Computed properties of Ti2W2AlC3 (P-6m2)

The starting structure is that of Nb4AlC3 (P6_3/mmc), with Nb replaced by equal parts of Ti and W in one ordered arrangement.

Method
We optimised the atoms and lattice with plane-wave r2SCAN in our DFT code, keeping the symmetry. For comparison we relaxed it with PBEsol (our DFT code) and the machine-learned potential PET-MAD-S 1.6.

Computing times, on virtual CPUs of a shared AMD EPYC server
Method | k-points | One run
r2SCAN (our DFT code) | 13×13×2 | 1.7 min on 1 CPU
r2SCAN (VASP) | 13×13×2 | not given
PBEsol (our DFT code) | 13×13×2 | 64 s on 1 CPU
HLE17 (VASP) | 13×13×2 | not given
r2SCAN+SOC (our DFT code) | 13×13×2 | 2.5 min on 2 CPUs
HSEsol (our DFT code) | 12×12×2 | 86 s on 8 CPUs
HSE06 (our DFT code) | 12×12×2 | 2.6 min on 8 CPUs
PET-MAD-S 1.6 | n/a | under 1 s on 1 CPU
One run is the wall time to compute the 16-atom cell from scratch, at fixed geometry with those k-points, plus any analysis of its bands, orbitals and charges, which differs between methods.

The formation energy's elemental references include diamond-cubic C. The density of states is a broadened average over interpolated bands, and can be 20% or more from the value at the Fermi level itself. The k-mesh alone can make changes of about 3% in the density of states, so its trend here is hardly resolved.

Structure
The crystal is hexagonal (P-6m2). Its primitive cell in POSCAR format:
Ti2W2AlC3
1.0
3.0498 0 0
-1.5249 2.6412 0
0 0 23.6747
C Al Ti W
6 2 4 4
Direct
0 0 0.6416
0.3333 0.6667 0.1421
0.3333 0.6667 0.8579
0.6667 0.3333 0.2508
0 0 0.3584
0.6667 0.3333 0.7492
0 0 0
0.3333 0.6667 0.5
0.6667 0.3333 0.0959
0.6667 0.3333 0.9041
0 0 0.1968
0 0 0.8032
0.6667 0.3333 0.5927
0.6667 0.3333 0.4073
0.3333 0.6667 0.6987
0.3333 0.6667 0.3013

Properties
Property | r2SCAN | PBEsol | PET-MAD-S 1.6
Formation energy (eV/atom) | −0.442 | −0.422 | −0.457
Bulk modulus (GPa) | n/a | 221 | 210
Density of states within 0.4 eV of E_F (states/eV per atom) | 0.49 | 0.51 | n/a
Shear modulus (GPa) | n/a | 136 | 123

Stability
At 0 K, PBEsol finds no imaginary vibration at the zone centre, though PET-MAD-S 1.6 finds it unstable, with imaginary vibration in a supercell of 64 atoms (down to 99i cm⁻¹).